Relaxed structures: TaNbCo3Al3

Biaxial strain was applied to TaNbCo3Al3 in the (001) plane. Positive strain is tensile. Indices refer to the conventional cell of the ordered crystal (P4mm). The atoms and the rest of the lattice relaxed, so that the only stress is the imposed one.

TaNbCo3Al3 (P4mm), relaxed in MS-B86bl (VASP):
{"group": "P4mm", "cell": {"a": 3.778, "c": 7.76}, "sites": [["Al", "1b", 0.5, 0.5, 0.9568], ["Al", "2c", 0, 0.5, 0.2661], ["Co", "1a", 0, 0, 0.5077], ["Co", "2c", 0, 0.5, 0.7398], ["Nb", "1a", 0, 0, 0.9842], ["Ta", "1b", 0.5, 0.5, 0.5395]]}

TaNbCo3Al3 (P4mm), -1% biaxial strain in the (001) plane, relaxed in r2SCAN (VASP):
{"group": "P4mm", "cell": {"a": 3.806, "c": 7.526}, "sites": [["Al", "1b", 0.5, 0.5, 0.9641], ["Al", "2c", 0, 0.5, 0.266], ["Co", "1a", 0, 0, 0.4866], ["Co", "2c", 0, 0.5, 0.7413], ["Nb", "1a", 0, 0, 0.9919], ["Ta", "1b", 0.5, 0.5, 0.5428]]}

TaNbCo3Al3 (P4mm), -1% biaxial strain in the (001) plane, relaxed in PBEsol (VASP):
{"group": "P4mm", "cell": {"a": 3.796, "c": 7.56}, "sites": [["Al", "1b", 0.5, 0.5, 0.9622], ["Al", "2c", 0, 0.5, 0.2658], ["Co", "1a", 0, 0, 0.496], ["Co", "2c", 0, 0.5, 0.7408], ["Nb", "1a", 0, 0, 0.987], ["Ta", "1b", 0.5, 0.5, 0.5416]]}

TaNbCo3Al3 (P4mm), -1% biaxial strain in the (001) plane, relaxed in MS-B86bl (VASP):
{"group": "P4mm", "cell": {"a": 3.74, "c": 7.848}, "sites": [["Al", "1b", 0.5, 0.5, 0.9548], ["Al", "2c", 0, 0.5, 0.2658], ["Co", "1a", 0, 0, 0.51], ["Co", "2c", 0, 0.5, 0.7397], ["Nb", "1a", 0, 0, 0.9859], ["Ta", "1b", 0.5, 0.5, 0.5383]]}

TaNbCo3Al3 (P4mm), +1% biaxial strain in the (001) plane, relaxed in r2SCAN (VASP):
{"group": "P4mm", "cell": {"a": 3.883, "c": 7.335}, "sites": [["Al", "1b", 0.5, 0.5, 0.9666], ["Al", "2c", 0, 0.5, 0.2666], ["Co", "1a", 0, 0, 0.4798], ["Co", "2c", 0, 0.5, 0.7415], ["Nb", "1a", 0, 0, 0.9917], ["Ta", "1b", 0.5, 0.5, 0.5458]]}

TaNbCo3Al3 (P4mm), +1% biaxial strain in the (001) plane, relaxed in PBEsol (VASP):
{"group": "P4mm", "cell": {"a": 3.872, "c": 7.311}, "sites": [["Al", "1b", 0.5, 0.5, 0.9656], ["Al", "2c", 0, 0.5, 0.2664], ["Co", "1a", 0, 0, 0.4834], ["Co", "2c", 0, 0.5, 0.7412], ["Nb", "1a", 0, 0, 0.9906], ["Ta", "1b", 0.5, 0.5, 0.5452]]}

TaNbCo3Al3 (P4mm), +1% biaxial strain in the (001) plane, relaxed in MS-B86bl (VASP):
{"group": "P4mm", "cell": {"a": 3.816, "c": 7.656}, "sites": [["Al", "1b", 0.5, 0.5, 0.9596], ["Al", "2c", 0, 0.5, 0.2665], ["Co", "1a", 0, 0, 0.5034], ["Co", "2c", 0, 0.5, 0.7399], ["Nb", "1a", 0, 0, 0.9831], ["Ta", "1b", 0.5, 0.5, 0.541]]}

TaNbCo3Al3 (P4mm), +2% biaxial strain in the (001) plane, relaxed in r2SCAN (VASP):
{"group": "P4mm", "cell": {"a": 3.921, "c": 7.245}, "sites": [["Al", "1b", 0.5, 0.5, 0.9675], ["Al", "2c", 0, 0.5, 0.2669], ["Co", "1a", 0, 0, 0.4775], ["Co", "2c", 0, 0.5, 0.7417], ["Nb", "1a", 0, 0, 0.9909], ["Ta", "1b", 0.5, 0.5, 0.5469]]}

TaNbCo3Al3 (P4mm), +2% biaxial strain in the (001) plane, relaxed in PBEsol (VASP):
{"group": "P4mm", "cell": {"a": 3.911, "c": 7.222}, "sites": [["Al", "1b", 0.5, 0.5, 0.9664], ["Al", "2c", 0, 0.5, 0.2668], ["Co", "1a", 0, 0, 0.4815], ["Co", "2c", 0, 0.5, 0.7412], ["Nb", "1a", 0, 0, 0.9898], ["Ta", "1b", 0.5, 0.5, 0.5463]]}

TaNbCo3Al3 (P4mm), +2% biaxial strain in the (001) plane, relaxed in MS-B86bl (VASP):
{"group": "P4mm", "cell": {"a": 3.854, "c": 7.45}, "sites": [["Al", "1b", 0.5, 0.5, 0.9636], ["Al", "2c", 0, 0.5, 0.267], ["Co", "1a", 0, 0, 0.4879], ["Co", "2c", 0, 0.5, 0.7405], ["Nb", "1a", 0, 0, 0.9894], ["Ta", "1b", 0.5, 0.5, 0.5441]]}

TaNbCo3Al3 (P4mm), +2% biaxial strain in the (001) plane, other dimensions held, relaxed in r2SCAN (VASP):
{"group": "P4mm", "cell": {"a": 3.921, "c": 7.429}, "sites": [["Al", "1b", 0.5, 0.5, 0.964], ["Al", "2c", 0, 0.5, 0.2678], ["Co", "1a", 0, 0, 0.4799], ["Co", "2c", 0, 0.5, 0.7409], ["Nb", "1a", 0, 0, 0.9912], ["Ta", "1b", 0.5, 0.5, 0.5474]]}

TaNbCo3Al3 (P4mm), +2% biaxial strain in the (001) plane, other dimensions held, relaxed in PBEsol (VASP):
{"group": "P4mm", "cell": {"a": 3.911, "c": 7.404}, "sites": [["Al", "1b", 0.5, 0.5, 0.9632], ["Al", "2c", 0, 0.5, 0.2676], ["Co", "1a", 0, 0, 0.4839], ["Co", "2c", 0, 0.5, 0.7406], ["Nb", "1a", 0, 0, 0.9897], ["Ta", "1b", 0.5, 0.5, 0.5469]]}

TaNbCo3Al3 (P4mm), +2% biaxial strain in the (001) plane, other dimensions held, relaxed in MS-B86bl (VASP):
{"group": "P4mm", "cell": {"a": 3.854, "c": 7.759}, "sites": [["Al", "1b", 0.5, 0.5, 0.956], ["Al", "2c", 0, 0.5, 0.2678], ["Co", "1a", 0, 0, 0.5062], ["Co", "2c", 0, 0.5, 0.7391], ["Nb", "1a", 0, 0, 0.9818], ["Ta", "1b", 0.5, 0.5, 0.5423]]}
